Relaxed structures: Li4OBr2

In Li4OBr2, every Li atom was replaced by Na, K or Rb. Each began in the structure of Li4OBr2, and the atoms and the lattice relaxed within its symmetry.

Li4OBr2 (I4/mmm), relaxed in r2SCAN (VASP):
{"group": "I4/mmm", "cell": {"a": 3.907, "c": 13.674}, "sites": [["Br", "4e", 0, 0, 0.3481], ["Li", "4c", 0, 0.5, 0], ["Li", "4e", 0, 0, 0.1379], ["O", "2a", 0, 0, 0]]}

Li4OBr2 (I4/mmm), relaxed in optPBE-vdW (VASP):
{"group": "I4/mmm", "cell": {"a": 3.948, "c": 13.78}, "sites": [["Br", "4e", 0, 0, 0.3469], ["Li", "4c", 0, 0.5, 0], ["Li", "4e", 0, 0, 0.1385], ["O", "2a", 0, 0, 0]]}

Na4OBr2 (I4/mmm), relaxed in HSE06 (VASP):
{"group": "I4/mmm", "cell": {"a": 4.515, "c": 14.949}, "sites": [["Br", "4e", 0, 0, 0.3487], ["Na", "4c", 0, 0.5, 0], ["Na", "4e", 0, 0, 0.1516], ["O", "2a", 0, 0, 0]]}

Na4OBr2 (I4/mmm), relaxed in r2SCAN (VASP):
{"group": "I4/mmm", "cell": {"a": 4.482, "c": 14.815}, "sites": [["Br", "4e", 0, 0, 0.3496], ["Na", "4c", 0, 0.5, 0], ["Na", "4e", 0, 0, 0.1525], ["O", "2a", 0, 0, 0]]}

Na4OBr2 (I4/mmm), relaxed in optPBE-vdW (VASP):
{"group": "I4/mmm", "cell": {"a": 4.533, "c": 15.011}, "sites": [["Br", "4e", 0, 0, 0.3487], ["Na", "4c", 0, 0.5, 0], ["Na", "4e", 0, 0, 0.1526], ["O", "2a", 0, 0, 0]]}

K4OBr2 (I4/mmm), relaxed in HSE06 (VASP):
{"group": "I4/mmm", "cell": {"a": 5.19, "c": 16.641}, "sites": [["Br", "4e", 0, 0, 0.3549], ["K", "4c", 0, 0.5, 0], ["K", "4e", 0, 0, 0.154], ["O", "2a", 0, 0, 0]]}

K4OBr2 (I4/mmm), relaxed in PBEsol (Quantum ESPRESSO):
{"group": "I4/mmm", "cell": {"a": 5.101, "c": 16.309}, "sites": [["Br", "4e", 0, 0, 0.3562], ["K", "4c", 0, 0.5, 0], ["K", "4e", 0, 0, 0.155], ["O", "2a", 0, 0, 0]]}

K4OBr2 (I4/mmm), relaxed in optPBE-vdW (VASP):
{"group": "I4/mmm", "cell": {"a": 5.174, "c": 16.674}, "sites": [["Br", "4e", 0, 0, 0.3551], ["K", "4c", 0, 0.5, 0], ["K", "4e", 0, 0, 0.1551], ["O", "2a", 0, 0, 0]]}

Rb4OBr2 (I4/mmm), relaxed in PBEsol (Quantum ESPRESSO):
{"group": "I4/mmm", "cell": {"a": 5.402, "c": 17.063}, "sites": [["Br", "4e", 0, 0, 0.3591], ["O", "2a", 0, 0, 0], ["Rb", "4c", 0, 0.5, 0], ["Rb", "4e", 0, 0, 0.1551]]}

Rb4OBr2 (I4/mmm), relaxed in optPBE-vdW (VASP):
{"group": "I4/mmm", "cell": {"a": 5.466, "c": 17.44}, "sites": [["Br", "4e", 0, 0, 0.3576], ["O", "2a", 0, 0, 0], ["Rb", "4c", 0, 0.5, 0], ["Rb", "4e", 0, 0, 0.1557]]}
